Cubic Ni3PtAl8 from first principles

Ni3PtAl8 was derived from PtAl2 (Fm-3m) by replacing 75% of the Pt by Ni in an ordered pattern.

How was it computed?
We optimised the atoms and lattice with plane-wave r2SCAN, keeping the symmetry. For comparison we relaxed it with the hybrid HSE06 and PBEsol.

Computing times, on virtual CPUs of a shared AMD EPYC server
Method | k-points | One run
r2SCAN | 6×6×6 | 28 s on 1 CPU
PBEsol | 6×6×6 | 16 s on 1 CPU
HSE06 | 6×6×6 | 50 s on 6 CPUs
HISS | 6×6×6 | 57 s on 6 CPUs
PBEsol+DMFT (w2dynamics) | 8×8×8 | not given
One run is the wall time to compute the 12-atom cell from scratch, at fixed geometry with those k-points, plus any analysis of its bands, orbitals and charges, which differs between methods. DMFT's k-points and times are for primitive cells, which can have fewer atoms, and one run covers its bands and all the iterations of its loop.

The properties listed below are for a state with no moment on Ni. HSE06 tends to make a metal's bands too wide and its moments too large, so a GGA is often nearer to measurement. The density of states is a broadened average over interpolated bands, and can be 20% or more from the value at the Fermi level itself.

Where are the atoms?
The crystal is cubic (Pm-3m). Its primitive cell in POSCAR format:
Ni3PtAl8
1.0
0 5.7087 0
0 0 5.7087
5.7087 0 0
Al Ni Pt
8 3 1
Direct
0.2424 0.2424 0.2576
0.2424 0.7576 0.7424
0.7576 0.2424 0.7424
0.7576 0.7576 0.2576
0.7576 0.7576 0.7424
0.7576 0.2424 0.2576
0.2424 0.7576 0.2576
0.2424 0.2424 0.7424
0 0 0
0 0.5 0.5
0.5 0 0.5
0.5 0.5 0

What does the calculation predict?
Property | r2SCAN | HSE06 | PBEsol
Formation energy (eV/atom) | −0.575 | −0.600 | −0.541
Volume per atom (Å³) | 15.50 | 15.51 | 15.45
Bulk modulus (GPa) | n/a | 125 | 125
Density of states within 0.4 eV of E_F (states/eV per atom) | 0.41 | 0.35 | 0.43

It has no band gap in r2SCAN, and the states at the Fermi level are mainly Al p and Ni d. It has none in HSE06 or HISS either. The force field EAM disagrees on the volume per atom, giving 16.98 Å³. Dynamical mean-field theory (PBEsol+DMFT in w2dynamics; U = 8.5 eV and J = 0.93 eV on Ni d) describes the paramagnet at 600 K. Such results depend on U and J. The paramagnet is a Fermi liquid. It has a mass enhancement of 1.0 and no large unscreened d moment.

What is known of its stability?
At 0 K, r2SCAN finds no imaginary vibration at the zone centre. Its r2SCAN energy of mixing from PtAl2 and NiAl2 in the Fm-3m structure is +4 meV/atom.